Crystal record: SnGePb3 (R3m)

This crystal was derived from SnGeSi3 (R3m; itself made from Si by substitution) by replacing Si by Pb.

Method
VASP relaxed the cell in PBEsol, with PBE PAW potentials (Ge_d, Sn_d, Pb_d), a 520 eV cutoff, Gaussian smearing of 0.1 eV. A copy was also relaxed with the machine-learned potential PET-OMat-S.

Computing times, on virtual CPUs of a shared server
Method | k-points | One run
PBEsol (VASP) | 8×8×8 | 3.2 min on 12 CPUs
PET-OMat-S | n/a | under 1 s on 1 CPU
One run is the wall time to compute the 10-atom cell from scratch, at fixed geometry with those k-points, plus any analysis of its bands, orbitals and charges, which differs between methods.

A machine-learned potential finds that this structure, once disturbed, distorts and gains at least 10 meV per atom. The density of states is a broadened average over interpolated bands, and can be 20% or more from the value at the Fermi level itself.

Structure
data_SnGePb3
_symmetry_space_group_name_H-M 'R3m'
_symmetry_Int_Tables_number 160
_cell_length_a 4.645
_cell_length_b 4.645
_cell_length_c 57.824
_cell_angle_alpha 90
_cell_angle_beta 90
_cell_angle_gamma 120
loop_
_atom_site_label
_atom_site_fract_x
_atom_site_fract_y
_atom_site_fract_z
Pb1 0 0 0.0533
Pb2 0 0 0.6986
Pb3 0 0 0.448
Pb4 0 0 0.8501
Pb5 0 0 0.9016
Pb6 0 0 0.6468
Ge1 0 0 0.1003
Ge2 0 0 0.2993
Sn1 0 0 0.4986
Sn2 0 0 0.2535

Properties
Method | Formation energy (eV/atom) | Volume per atom (Å³) | Density of states at E_F (states/eV per atom)
PBEsol | 0.261 | 36.02 | 0.23
PET-OMat-S | 0.233 | 38.08 | n/a

It has no band gap in PBEsol. Local-orbital LDA in the program CP2K disagrees on the volume per atom, giving 33.20 Å³.

Stability
At 0 K, PET-OMat-S finds a vibration that is very soft or unstable. In PBEsol it is unstable against its elements.